Crystal record: WCS (C2/m)

The starting structure is that of WP2 (C2/m), with P replaced by equal parts of C and S in one ordered arrangement.

The geometry is from r2SCAN (VASP, 520 eV cutoff) under symmetry constraints. Values from the machine-learned potential PET-MAD-S 1.6 follow a separate relaxation.

Computing times, on virtual CPUs of a shared server
Method | k-points | One run
r2SCAN (VASP) | 13×13×7 | not given
r2SCAN (GPAW) | 13×13×7 | 5.4 min on 8 CPUs
MS2 (GPAW) | 13×13×7 | 6.3 min on 8 CPUs
PET-MAD-S 1.6 | n/a | under 1 s on 1 CPU
One run is the wall time to compute the 6-atom cell from scratch, at fixed geometry with those k-points, plus any analysis of its bands, orbitals and charges, which differs between methods.

A machine-learned potential finds that this structure, once disturbed, distorts and gains at least 146 meV per atom. The density of states is a broadened average over interpolated bands, and can be 20% or more from the value at the Fermi level itself. The formation energy's elemental references include diamond-cubic C and the S8 molecule.

The crystal is monoclinic (C2/m). Its primitive cell in extended XYZ format, in Å:
6
Lattice="4.1625 -1.5471 0.0406 4.1625 1.5471 0.0406 -3.5301 0 5.5001" pbc="T T T"
C 0.729 0 0.153
C 4.066 0 5.428
S 1.253 0 3.347
S 3.542 0 2.235
W 5.929 0 1.343
W -1.134 0 4.238

At 0 K, PET-MAD-S 1.6 finds it unstable, with imaginary vibration in a supercell of 48 atoms (down to 42i cm⁻¹). In r2SCAN it is unstable against its elements.

Formation energy (eV/atom): r2SCAN gives 0.287, PET-MAD-S 1.6 gives 0.233
Volume per atom (Å³): r2SCAN gives 11.88, PET-MAD-S 1.6 gives 11.74
Bulk modulus (GPa): PET-MAD-S 1.6 gives 225
Density of states at E_F (states/eV per atom): r2SCAN gives 0.38

It has no band gap in r2SCAN, and the states at the Fermi level are mainly W d.